Relaxed structures: RbYS2

Biaxial strain was applied to RbYS2 in the (10-10) plane. Positive strain is tensile. Indices refer to the conventional cell of the ordered crystal (P63/mmc). The atoms and the rest of the lattice relaxed, so that the only stress is the imposed one.

RbYS2 (P63/mmc), relaxed in HSE06 (our DFT code):
{"group": "P6_3/mmc", "cell": {"a": 4.06, "c": 15.314}, "sites": [["Rb", "2c", "1/3", "2/3", 0.25], ["S", "4f", "1/3", "2/3", 0.596], ["Y", "2a", 0, 0, 0]]}

RbYS2 (P63/mmc), relaxed in LDA (GPAW):
{"group": "P6_3/mmc", "cell": {"a": 3.967, "c": 14.902}, "sites": [["Rb", "2c", "1/3", "2/3", 0.25], ["S", "4f", "1/3", "2/3", 0.5979], ["Y", "2a", 0, 0, 0]]}

RbYS2 (P63/mmc), relaxed in r2SCAN-L (VASP):
{"group": "P6_3/mmc", "cell": {"a": 4.043, "c": 15.213}, "sites": [["Rb", "2c", "1/3", "2/3", 0.25], ["S", "4f", "1/3", "2/3", 0.5968], ["Y", "2a", 0, 0, 0]]}

RbYS2 (P63/mmc), relaxed in r2SCAN50+SOC (our DFT code):
{"group": "P6_3/mmc", "cell": {"a": 4.045, "c": 15.256}, "sites": [["Rb", "2c", "1/3", "2/3", 0.25], ["S", "4f", "1/3", "2/3", 0.5964], ["Y", "2a", 0, 0, 0]]}

RbYS2 (P63/mmc), relaxed in WC (SIESTA):
{"group": "P6_3/mmc", "cell": {"a": 4.023, "c": 15.146}, "sites": [["Rb", "2c", "1/3", "2/3", 0.25], ["S", "4f", "1/3", "2/3", 0.597], ["Y", "2a", 0, 0, 0]]}

RbYS2 (P63/mmc), +0.75% biaxial strain in the (10-10) plane, relaxed in HSE06 (our DFT code):
{"group": "Cmcm", "cell": {"a": 4.09, "b": 7.002, "c": 15.429}, "sites": [["Rb", "4c", 0, 0.3313, 0.75], ["S", "8f", 0, 0.334, 0.0955], ["Y", "4a", 0, 0, 0]]}

RbYS2 (P63/mmc), +0.75% biaxial strain in the (10-10) plane, relaxed in PBEsol (our DFT code):
{"group": "Cmcm", "cell": {"a": 4.044, "b": 6.921, "c": 15.231}, "sites": [["Rb", "4c", 0, 0.3311, 0.75], ["S", "8f", 0, 0.3342, 0.0966], ["Y", "4a", 0, 0, 0]]}

RbYS2 (P63/mmc), +0.75% biaxial strain in the (10-10) plane, relaxed in r2SCAN (our DFT code):
{"group": "Cmcm", "cell": {"a": 4.092, "b": 7.004, "c": 15.439}, "sites": [["Rb", "4c", 0, 0.3312, 0.75], ["S", "8f", 0, 0.334, 0.0959], ["Y", "4a", 0, 0, 0]]}

RbYS2 (P63/mmc), +0.75% biaxial strain in the (10-10) plane, relaxed in r2SCAN-L (VASP):
{"group": "Cmcm", "cell": {"a": 4.074, "b": 6.971, "c": 15.328}, "sites": [["Rb", "4c", 0, 0.331, 0.75], ["S", "8f", 0, 0.3341, 0.0963], ["Y", "4a", 0, 0, 0]]}

RbYS2 (P63/mmc), +0.75% biaxial strain in the (10-10) plane, relaxed in r2SCAN50+SOC (our DFT code):
{"group": "Cmcm", "cell": {"a": 4.076, "b": 6.976, "c": 15.37}, "sites": [["Rb", "4c", 0, 0.3312, 0.75], ["S", "8f", 0, 0.334, 0.0959], ["Y", "4a", 0, 0, 0]]}

RbYS2 (P63/mmc), +1.5% biaxial strain in the (10-10) plane, relaxed in HSE06 (our DFT code):
{"group": "Cmcm", "cell": {"a": 4.121, "b": 6.973, "c": 15.544}, "sites": [["Rb", "4c", 0, 0.3294, 0.75], ["S", "8f", 0, 0.3347, 0.095], ["Y", "4a", 0, 0, 0]]}

RbYS2 (P63/mmc), +1.5% biaxial strain in the (10-10) plane, relaxed in PBEsol (our DFT code):
{"group": "Cmcm", "cell": {"a": 4.074, "b": 6.89, "c": 15.345}, "sites": [["Rb", "4c", 0, 0.3289, 0.75], ["S", "8f", 0, 0.335, 0.0961], ["Y", "4a", 0, 0, 0]]}

RbYS2 (P63/mmc), +1.5% biaxial strain in the (10-10) plane, relaxed in r2SCAN (our DFT code):
{"group": "Cmcm", "cell": {"a": 4.123, "b": 6.974, "c": 15.554}, "sites": [["Rb", "4c", 0, 0.3291, 0.75], ["S", "8f", 0, 0.3347, 0.0954], ["Y", "4a", 0, 0, 0]]}

RbYS2 (P63/mmc), +1.5% biaxial strain in the (10-10) plane, relaxed in r2SCAN-L (VASP):
{"group": "Cmcm", "cell": {"a": 4.104, "b": 6.94, "c": 15.442}, "sites": [["Rb", "4c", 0, 0.3288, 0.75], ["S", "8f", 0, 0.3349, 0.0959], ["Y", "4a", 0, 0, 0]]}

RbYS2 (P63/mmc), +1.5% biaxial strain in the (10-10) plane, relaxed in r2SCAN50+SOC (our DFT code):
{"group": "Cmcm", "cell": {"a": 4.106, "b": 6.947, "c": 15.484}, "sites": [["Rb", "4c", 0, 0.3292, 0.75], ["S", "8f", 0, 0.3347, 0.0954], ["Y", "4a", 0, 0, 0]]}

RbYS2 (P63/mmc), +2.25% biaxial strain in the (10-10) plane, relaxed in HSE06 (our DFT code):
{"group": "Cmcm", "cell": {"a": 4.151, "b": 6.945, "c": 15.659}, "sites": [["Rb", "4c", 0, 0.3276, 0.75], ["S", "8f", 0, 0.3353, 0.0945], ["Y", "4a", 0, 0, 0]]}

RbYS2 (P63/mmc), +2.25% biaxial strain in the (10-10) plane, relaxed in PBEsol (our DFT code):
{"group": "Cmcm", "cell": {"a": 4.104, "b": 6.86, "c": 15.458}, "sites": [["Rb", "4c", 0, 0.3268, 0.75], ["S", "8f", 0, 0.3358, 0.0956], ["Y", "4a", 0, 0, 0]]}

RbYS2 (P63/mmc), +2.25% biaxial strain in the (10-10) plane, relaxed in r2SCAN (our DFT code):
{"group": "Cmcm", "cell": {"a": 4.153, "b": 6.945, "c": 15.669}, "sites": [["Rb", "4c", 0, 0.3271, 0.75], ["S", "8f", 0, 0.3354, 0.095], ["Y", "4a", 0, 0, 0]]}

RbYS2 (P63/mmc), +2.25% biaxial strain in the (10-10) plane, relaxed in LDA (GPAW):
{"group": "Cmcm", "cell": {"a": 4.057, "b": 6.772, "c": 15.238}, "sites": [["Rb", "4c", 0, 0.3261, 0.75], ["S", "8f", 0, 0.3362, 0.0966], ["Y", "4a", 0, 0, 0]]}

RbYS2 (P63/mmc), +2.25% biaxial strain in the (10-10) plane, relaxed in r2SCAN-L (VASP):
{"group": "Cmcm", "cell": {"a": 4.134, "b": 6.91, "c": 15.556}, "sites": [["Rb", "4c", 0, 0.3269, 0.75], ["S", "8f", 0, 0.3356, 0.0955], ["Y", "4a", 0, 0, 0]]}

RbYS2 (P63/mmc), +2.25% biaxial strain in the (10-10) plane, relaxed in r2SCAN50+SOC (our DFT code):
{"group": "Cmcm", "cell": {"a": 4.136, "b": 6.919, "c": 15.599}, "sites": [["Rb", "4c", 0, 0.3273, 0.75], ["S", "8f", 0, 0.3354, 0.095], ["Y", "4a", 0, 0, 0]]}

RbYS2 (P63/mmc), +2.25% biaxial strain in the (10-10) plane, relaxed in WC (SIESTA):
{"group": "Cmcm", "cell": {"a": 4.114, "b": 6.875, "c": 15.487}, "sites": [["Rb", "4c", 0, 0.3268, 0.75], ["S", "8f", 0, 0.3358, 0.0956], ["Y", "4a", 0, 0, 0]]}

RbYS2 (P63/mmc), +2.25% biaxial strain in the (10-10) plane, other dimensions held, relaxed in HSE06 (our DFT code):
{"group": "Cmcm", "cell": {"a": 4.151, "b": 7.032, "c": 15.659}, "sites": [["Rb", "4c", 0, 0.33, 0.75], ["S", "8f", 0, 0.3345, 0.0941], ["Y", "4a", 0, 0, 0]]}

RbYS2 (P63/mmc), +2.25% biaxial strain in the (10-10) plane, other dimensions held, relaxed in PBEsol (our DFT code):
{"group": "Cmcm", "cell": {"a": 4.104, "b": 6.953, "c": 15.458}, "sites": [["Rb", "4c", 0, 0.3296, 0.75], ["S", "8f", 0, 0.3347, 0.0951], ["Y", "4a", 0, 0, 0]]}

RbYS2 (P63/mmc), +2.25% biaxial strain in the (10-10) plane, other dimensions held, relaxed in r2SCAN (our DFT code):
{"group": "Cmcm", "cell": {"a": 4.153, "b": 7.035, "c": 15.669}, "sites": [["Rb", "4c", 0, 0.3297, 0.75], ["S", "8f", 0, 0.3345, 0.0945], ["Y", "4a", 0, 0, 0]]}

RbYS2 (P63/mmc), +2.25% biaxial strain in the (10-10) plane, other dimensions held, relaxed in r2SCAN-L (VASP):
{"group": "Cmcm", "cell": {"a": 4.134, "b": 7.003, "c": 15.556}, "sites": [["Rb", "4c", 0, 0.3298, 0.75], ["S", "8f", 0, 0.3346, 0.0949], ["Y", "4a", 0, 0, 0]]}

RbYS2 (P63/mmc), +2.25% biaxial strain in the (10-10) plane, other dimensions held, relaxed in r2SCAN50+SOC (our DFT code):
{"group": "Cmcm", "cell": {"a": 4.136, "b": 7.007, "c": 15.599}, "sites": [["Rb", "4c", 0, 0.3299, 0.75], ["S", "8f", 0, 0.3345, 0.0945], ["Y", "4a", 0, 0, 0]]}
